Tetragonal Ga3BP4 from first principles

The starting structure is that of GaP (F-43m), with 1/4 of the Ga replaced by B in one ordered arrangement.

r2SCAN: meta-GGA DFT (VASP), gave the structure
HSE06: hybrid DFT (VASP), at the r2SCAN geometry

Computing times, on virtual CPUs of a shared Intel Xeon server
Method | k-points | One run
r2SCAN (VASP) | 7×7×2 | not given
MS2 (GPAW) | 7×7×2 | 55 s on 2 CPUs
TM (VASP) | 7×7×2 | not given
r2SCAN0 (VASP) | 4×4×1 | not given
HSE06 (VASP) | 4×4×1 | not given
One run is the wall time to compute the 8-atom cell from scratch, at fixed geometry with those k-points, plus any analysis of its bands, orbitals and charges, which differs between methods.

The formation energy's elemental references include orthorhombic P. A mobility here is the drift mobility that phonons alone allow, with no impurities, defects or alloy disorder; a Hall mobility can be 0.6 to 2 times that. It is from the Boltzmann equation at the r2SCAN geometry, with bands fitted to a separate HSE06 run and spin–orbit coupling added. The phonons and couplings are PBEsol's, as the program for them takes no meta-GGA. The phonons are adjusted to match the speeds of sound and zone-centre vibrations of r2SCAN (VASP), and PBEsol's permittivity is lowered by a rule tuned to measured ones. In tests with r2SCAN the mobility was 0.7 to 1.2 times the highest measured one for the purest crystals (Si, Ge, GaAs and InP). Across 33 crystals this ratio was typically 1.3, as it was with PBEsol, and between 0.8 and 5 in four cases out of five. A change of under about 10% can be numerical.

data_Ga3BP4
_symmetry_space_group_name_H-M 'P-4m2'
_symmetry_Int_Tables_number 115
_cell_length_a 3.667
_cell_length_b 3.667
_cell_length_c 10.653
_cell_angle_alpha 90
_cell_angle_beta 90
_cell_angle_gamma 90
loop_
_atom_site_label
_atom_site_fract_x
_atom_site_fract_y
_atom_site_fract_z
B1 0.5 0.5 0.5
P1 0.5 0 0.4002
P2 0 0.5 0.133
Ga1 0 0 0.2656
Ga2 0.5 0.5 0

At 0 K, r2SCAN finds no imaginary vibration at the zone centre.

Band gap (eV): r2SCAN gives 0.90, HSE06 gives 1.44
Formation energy (eV/atom): r2SCAN gives −0.343
Volume per atom (Å³): r2SCAN gives 17.91
Electron mobility at 300 K (mean over directions), in cm²/(V s): r2SCAN gives 187

In r2SCAN the gap is nearly direct; the valence edge is mainly P p; the conduction edge is mainly B p. r2SCAN0 typically makes a semiconductor's gap 0.7 eV too wide. The hybrid r2SCAN0 in the program VASP disagrees on the band gap, giving 2.19 eV. The tight-binding model GFN1-xTB disagrees on the volume per atom, giving 19.79 Å³.